Computed properties of Pd5Au3 (Cmmm)

Pd5Au3 was derived from Pd5Ag3 (Cmmm) by replacing Ag by Au.

How was it computed?
The geometry is from r2SCAN (our DFT code, 500 eV cutoff) under symmetry constraints. Values from the hybrid HSE06 (our DFT code), PBEsol (our DFT code) and the machine-learned potential PET-MAD-S 1.6 follow a separate relaxation.

Computing times, on virtual CPUs of a shared Intel Xeon server
Method | k-points | One run
r2SCAN (our DFT code) | 7×7×10 | 2.5 min on 1 CPU
PBEsol (our DFT code) | 7×7×10 | 99 s on 1 CPU
OFR2 (VASP) | 7×7×10 | not given
r2SCAN+rVV10 (our DFT code) | 7×7×10 | 89 s on 2 CPUs
HSE06 (our DFT code) | 6×6×8 | 62 s on 8 CPUs
PET-MAD-S 1.6 | n/a | under 1 s on 1 CPU
One run is the wall time to compute the 8-atom cell from scratch, at fixed geometry with those k-points, plus any analysis of its bands, orbitals and charges, which differs between methods.

HSE06 tends to make a metal's bands too wide and its moments too large, so a GGA is often nearer to measurement. The density of states is a broadened average over interpolated bands, and can be 20% or more from the value at the Fermi level itself.

What does the calculation predict?
Property | r2SCAN | HSE06 | PBEsol | PET-MAD-S 1.6
Formation energy (eV/atom) | −0.082 | −0.105 | −0.064 | −0.054
Volume per atom (Å³) | 15.85 | 15.88 | 15.43 | 15.98
Bulk modulus (GPa) | 173 | 163 | 194 | 150
Density of states within 0.4 eV of E_F (states/eV per atom) | 1.09 | 0.67 | 1.18 | n/a
Shear modulus (GPa) | 42 | 41 | 49 | 37
Debye temperature from elasticity (K) | 226 | 225 | 244 | 212

It has no band gap in r2SCAN, and the states at the Fermi level are mainly Pd d. It has none in HSE06 either.

What is known of its stability?
At 0 K, PBEsol finds no imaginary vibration at the zone centre.

Where are the atoms?
The crystal is orthorhombic (Cmmm). Its primitive cell in extended XYZ format, in Å:
8
Lattice="3.9868 -4.0131 0 3.9868 4.0131 0 0 0 3.9635" pbc="T T T"
Pd 0 0 0
Pd 1.993 2.007 0
Pd 1.993 -2.007 0
Pd 3.987 -2.02 1.982
Pd 3.987 2.02 1.982
Au 3.987 0 0
Au 1.967 0 1.982
Au 6.006 0 1.982